Relaxed structures: Mg2Y2AgAu3

In Mg2Y2AgAu3, every Ag atom was replaced by Cu, Zn or Hg. Each began in the structure of Mg2Y2AgAu3, and the atoms and the lattice relaxed within its symmetry.

Mg2Y2AgAu3 (I4mm), relaxed in LDA (GPAW):
{"group": "I4mm", "cell": {"a": 4.771, "c": 13.617}, "sites": [["Ag", "2a", 0, 0, 0.1402], ["Au", "2a", 0, 0, 0.3629], ["Au", "2a", 0, 0, 0.6324], ["Au", "2a", 0, 0, 0.8679], ["Mg", "4b", 0, 0.5, 0.2503], ["Y", "4b", 0, 0.5, 0.4979]]}

Mg2Y2AgAu3 (I4mm), relaxed in r2SCAN+SOC (our DFT code):
{"group": "I4mm", "cell": {"a": 4.854, "c": 13.851}, "sites": [["Ag", "2a", 0, 0, 0.1414], ["Au", "2a", 0, 0, 0.362], ["Au", "2a", 0, 0, 0.6321], ["Au", "2a", 0, 0, 0.8687], ["Mg", "4b", 0, 0.5, 0.2507], ["Y", "4b", 0, 0.5, 0.4972]]}

Mg2Y2AgAu3 (I4mm), relaxed in TM (VASP):
{"group": "I4mm", "cell": {"a": 4.84, "c": 13.762}, "sites": [["Ag", "2a", 0, 0, 0.1408], ["Au", "2a", 0, 0, 0.3628], ["Au", "2a", 0, 0, 0.6333], ["Au", "2a", 0, 0, 0.8666], ["Mg", "4b", 0, 0.5, 0.2505], ["Y", "4b", 0, 0.5, 0.4978]]}

Mg2Y2AgAu3 (I4mm), relaxed in HSE12s (our DFT code):
{"group": "I4mm", "cell": {"a": 4.926, "c": 13.807}, "sites": [["Ag", "2a", 0, 0, 0.1406], ["Au", "2a", 0, 0, 0.3641], ["Au", "2a", 0, 0, 0.6309], ["Au", "2a", 0, 0, 0.8688], ["Mg", "4b", 0, 0.5, 0.2508], ["Y", "4b", 0, 0.5, 0.497]]}

Mg2Y2AgAu3 (I4mm), relaxed in vdW-DF (SIESTA):
{"group": "I4mm", "cell": {"a": 4.928, "c": 14.053}, "sites": [["Ag", "2a", 0, 0, 0.1379], ["Au", "2a", 0, 0, 0.3646], ["Au", "2a", 0, 0, 0.6314], ["Au", "2a", 0, 0, 0.8692], ["Mg", "4b", 0, 0.5, 0.2509], ["Y", "4b", 0, 0.5, 0.4975]]}

Mg2Y2CuAu3 (I4mm), relaxed in PBEsol (our DFT code):
{"group": "I4mm", "cell": {"a": 4.798, "c": 13.521}, "sites": [["Au", "2a", 0, 0, 0.3611], ["Au", "2a", 0, 0, 0.634], ["Au", "2a", 0, 0, 0.8689], ["Cu", "2a", 0, 0, 0.1373], ["Mg", "4b", 0, 0.5, 0.2481], ["Y", "4b", 0, 0.5, 0.0012]]}

Mg2Y2CuAu3 (I4mm), relaxed in r2SCAN+SOC (our DFT code):
{"group": "I4mm", "cell": {"a": 4.813, "c": 13.63}, "sites": [["Au", "2a", 0, 0, 0.3582], ["Au", "2a", 0, 0, 0.6348], ["Au", "2a", 0, 0, 0.8686], ["Cu", "2a", 0, 0, 0.1406], ["Mg", "4b", 0, 0.5, 0.2481], ["Y", "4b", 0, 0.5, 0.0008]]}

Mg2Y2CuAu3 (I4mm), relaxed in TM (VASP):
{"group": "I4mm", "cell": {"a": 4.798, "c": 13.553}, "sites": [["Au", "2a", 0, 0, 0.3599], ["Au", "2a", 0, 0, 0.6358], ["Au", "2a", 0, 0, 0.8666], ["Cu", "2a", 0, 0, 0.139], ["Mg", "4b", 0, 0.5, 0.2479], ["Y", "4b", 0, 0.5, 0.0014]]}

Mg2Y2CuAu3 (I4mm), relaxed in HSE12s (our DFT code):
{"group": "I4mm", "cell": {"a": 4.89, "c": 13.598}, "sites": [["Au", "2a", 0, 0, 0.3609], ["Au", "2a", 0, 0, 0.6332], ["Au", "2a", 0, 0, 0.869], ["Cu", "2a", 0, 0, 0.1403], ["Mg", "4b", 0, 0.5, 0.2484], ["Y", "4b", 0, 0.5, 0.4999]]}

Mg2Y2CuAu3 (I4mm), relaxed in HSE06 (our DFT code):
{"group": "I4mm", "cell": {"a": 4.883, "c": 13.56}, "sites": [["Au", "2a", 0, 0, 0.3609], ["Au", "2a", 0, 0, 0.6333], ["Au", "2a", 0, 0, 0.8691], ["Cu", "2a", 0, 0, 0.1395], ["Mg", "4b", 0, 0.5, 0.2483], ["Y", "4b", 0, 0.5, 0.0003]]}

Mg2Y2CuAu3 (I4mm), relaxed in vdW-DF (SIESTA):
{"group": "I4mm", "cell": {"a": 4.871, "c": 13.906}, "sites": [["Au", "2a", 0, 0, 0.3616], ["Au", "2a", 0, 0, 0.6341], ["Au", "2a", 0, 0, 0.8689], ["Cu", "2a", 0, 0, 0.1361], ["Mg", "4b", 0, 0.5, 0.2483], ["Y", "4b", 0, 0.5, 0.0014]]}

Mg2Y2ZnAu3 (I4mm), relaxed in PBEsol (our DFT code):
{"group": "I4mm", "cell": {"a": 4.85, "c": 13.53}, "sites": [["Au", "2a", 0, 0, 0.361], ["Au", "2a", 0, 0, 0.6306], ["Au", "2a", 0, 0, 0.8696], ["Mg", "4b", 0, 0.5, 0.2503], ["Y", "4b", 0, 0.5, 0.499], ["Zn", "2a", 0, 0, 0.1401]]}

Mg2Y2ZnAu3 (I4mm), relaxed in r2SCAN+SOC (our DFT code):
{"group": "I4mm", "cell": {"a": 4.864, "c": 13.647}, "sites": [["Au", "2a", 0, 0, 0.3578], ["Au", "2a", 0, 0, 0.6316], ["Au", "2a", 0, 0, 0.8696], ["Mg", "4b", 0, 0.5, 0.2505], ["Y", "4b", 0, 0.5, 0.4987], ["Zn", "2a", 0, 0, 0.1426]]}

Mg2Y2ZnAu3 (I4mm), relaxed in HSE12s (our DFT code):
{"group": "I4mm", "cell": {"a": 4.876, "c": 13.906}, "sites": [["Au", "2a", 0, 0, 0.3605], ["Au", "2a", 0, 0, 0.6311], ["Au", "2a", 0, 0, 0.8693], ["Mg", "4b", 0, 0.5, 0.2514], ["Y", "4b", 0, 0.5, 0.4982], ["Zn", "2a", 0, 0, 0.14]]}

Mg2Y2ZnAu3 (I4mm), relaxed in HSE06 (our DFT code):
{"group": "I4mm", "cell": {"a": 4.869, "c": 13.877}, "sites": [["Au", "2a", 0, 0, 0.3607], ["Au", "2a", 0, 0, 0.631], ["Au", "2a", 0, 0, 0.8696], ["Mg", "4b", 0, 0.5, 0.2512], ["Y", "4b", 0, 0.5, 0.4983], ["Zn", "2a", 0, 0, 0.1398]]}

Mg2Y2ZnAu3 (I4mm), relaxed in vdW-DF (SIESTA):
{"group": "I4mm", "cell": {"a": 4.889, "c": 14.069}, "sites": [["Au", "2a", 0, 0, 0.3603], ["Au", "2a", 0, 0, 0.6327], ["Au", "2a", 0, 0, 0.8681], ["Mg", "4b", 0, 0.5, 0.2506], ["Y", "4b", 0, 0.5, 0.499], ["Zn", "2a", 0, 0, 0.1398]]}

Mg2Y2HgAu3 (I4mm), relaxed in PBEsol (our DFT code):
{"group": "I4mm", "cell": {"a": 4.873, "c": 13.844}, "sites": [["Au", "2a", 0, 0, 0.3662], ["Au", "2a", 0, 0, 0.6294], ["Au", "2a", 0, 0, 0.8685], ["Hg", "2a", 0, 0, 0.1373], ["Mg", "4b", 0, 0.5, 0.2532], ["Y", "4b", 0, 0.5, 0.4961]]}

Mg2Y2HgAu3 (I4mm), relaxed in LDA (GPAW):
{"group": "I4mm", "cell": {"a": 4.772, "c": 13.909}, "sites": [["Au", "2a", 0, 0, 0.3645], ["Au", "2a", 0, 0, 0.6321], ["Au", "2a", 0, 0, 0.8665], ["Hg", "2a", 0, 0, 0.1379], ["Mg", "4b", 0, 0.5, 0.2535], ["Y", "4b", 0, 0.5, 0.496]]}

Mg2Y2HgAu3 (I4mm), relaxed in r2SCAN+SOC (our DFT code):
{"group": "I4mm", "cell": {"a": 4.825, "c": 14.21}, "sites": [["Au", "2a", 0, 0, 0.3633], ["Au", "2a", 0, 0, 0.6332], ["Au", "2a", 0, 0, 0.8659], ["Hg", "2a", 0, 0, 0.1388], ["Mg", "4b", 0, 0.5, 0.2535], ["Y", "4b", 0, 0.5, 0.4959]]}

Mg2Y2HgAu3 (I4mm), relaxed in TM (VASP):
{"group": "I4mm", "cell": {"a": 4.804, "c": 14.204}, "sites": [["Au", "2a", 0, 0, 0.3637], ["Au", "2a", 0, 0, 0.6341], ["Au", "2a", 0, 0, 0.8649], ["Hg", "2a", 0, 0, 0.1382], ["Mg", "4b", 0, 0.5, 0.2536], ["Y", "4b", 0, 0.5, 0.4959]]}

Mg2Y2HgAu3 (I4mm), relaxed in HSE12s (our DFT code):
{"group": "I4mm", "cell": {"a": 4.919, "c": 14.082}, "sites": [["Au", "2a", 0, 0, 0.3655], ["Au", "2a", 0, 0, 0.629], ["Au", "2a", 0, 0, 0.8684], ["Hg", "2a", 0, 0, 0.1373], ["Mg", "4b", 0, 0.5, 0.2539], ["Y", "4b", 0, 0.5, 0.496]]}

Mg2Y2HgAu3 (I4mm), relaxed in HSE06 (our DFT code):
{"group": "I4mm", "cell": {"a": 4.913, "c": 14.057}, "sites": [["Au", "2a", 0, 0, 0.3657], ["Au", "2a", 0, 0, 0.6289], ["Au", "2a", 0, 0, 0.8687], ["Hg", "2a", 0, 0, 0.1373], ["Mg", "4b", 0, 0.5, 0.2538], ["Y", "4b", 0, 0.5, 0.4959]]}

Mg2Y2HgAu3 (I4mm), relaxed in vdW-DF (SIESTA):
{"group": "I4mm", "cell": {"a": 4.906, "c": 14.359}, "sites": [["Au", "2a", 0, 0, 0.3651], ["Au", "2a", 0, 0, 0.6321], ["Au", "2a", 0, 0, 0.8664], ["Hg", "2a", 0, 0, 0.1379], ["Mg", "4b", 0, 0.5, 0.2532], ["Y", "4b", 0, 0.5, 0.496]]}
